Relaxed structures: Ta2Se

Sheets with different numbers of (001) layers were taken from layered Ta2Se, stacked as in the bulk. Each sheet stands free in vacuum, and its atoms and in-plane lattice relaxed.

A sheet of Ta2Se (P4/nmm), 1 layer, relaxed in r2SCAN+D3(BJ):
6
Lattice="3.3622 0 0 0 3.3622 0 0 0 20.3512" pbc="T T F"
Se 0 1.681 6.564
Ta 1.681 0 7.791
Ta 0 1.681 9.412
Ta 1.681 0 10.939
Ta 0 1.681 12.56
Se 1.681 0 13.787

A sheet of Ta2Se (P4/nmm), 1 layer, relaxed in rVV10:
6
Lattice="3.407 0 0 0 3.407 0 0 0 20.3512" pbc="T T F"
Se 0 1.704 6.494
Ta 1.704 0 7.774
Ta 0 1.704 9.406
Ta 1.704 0 10.945
Ta 0 1.704 12.578
Se 1.704 0 13.857

A sheet of Ta2Se (P4/nmm), 2 layers, relaxed in r2SCAN+D3(BJ):
12
Lattice="3.3637 0 0 0 3.3637 0 0 0 30.5524" pbc="T T F"
Se 0 1.682 6.718
Ta 1.682 0 7.946
Ta 0 1.682 9.564
Ta 1.682 0 11.086
Ta 0 1.682 12.72
Se 1.682 0 13.917
Se 0 1.682 16.635
Ta 1.682 0 17.833
Ta 0 1.682 19.467
Ta 1.682 0 20.989
Ta 0 1.682 22.606
Se 1.682 0 23.834

A sheet of Ta2Se (P4/nmm), 2 layers, relaxed in rVV10:
12
Lattice="3.4099 0 0 0 3.4099 0 0 0 30.5524" pbc="T T F"
Se 0 1.705 6.512
Ta 1.705 0 7.79
Ta 0 1.705 9.419
Ta 1.705 0 10.955
Ta 0 1.705 12.596
Se 1.705 0 13.858
Se 0 1.705 16.694
Ta 1.705 0 17.956
Ta 0 1.705 19.598
Ta 1.705 0 21.133
Ta 0 1.705 22.762
Se 1.705 0 24.041

A sheet of Ta2Se (P4/nmm), 3 layers, relaxed in r2SCAN+D3(BJ):
18
Lattice="3.3638 0 0 0 3.3638 0 0 0 40.7536" pbc="T T F"
Se 0 1.682 6.866
Ta 1.682 0 8.094
Ta 0 1.682 9.711
Ta 1.682 0 11.234
Ta 0 1.682 12.867
Se 1.682 0 14.065
Se 0 1.682 16.786
Ta 1.682 0 17.987
Ta 0 1.682 19.617
Ta 1.682 0 21.137
Ta 0 1.682 22.767
Se 1.682 0 23.967
Se 0 1.682 26.688
Ta 1.682 0 27.886
Ta 0 1.682 29.52
Ta 1.682 0 31.042
Ta 0 1.682 32.66
Se 1.682 0 33.888

A sheet of Ta2Se (P4/nmm), 3 layers, relaxed in rVV10:
18
Lattice="3.4104 0 0 0 3.4104 0 0 0 40.7536" pbc="T T F"
Se 0 1.705 6.519
Ta 1.705 0 7.797
Ta 0 1.705 9.427
Ta 1.705 0 10.962
Ta 0 1.705 12.603
Se 1.705 0 13.866
Se 0 1.705 16.707
Ta 1.705 0 17.971
Ta 0 1.705 19.61
Ta 1.705 0 21.144
Ta 0 1.705 22.783
Se 1.705 0 24.046
Se 0 1.705 26.888
Ta 1.705 0 28.151
Ta 0 1.705 29.792
Ta 1.705 0 31.327
Ta 0 1.705 32.957
Se 1.705 0 34.235
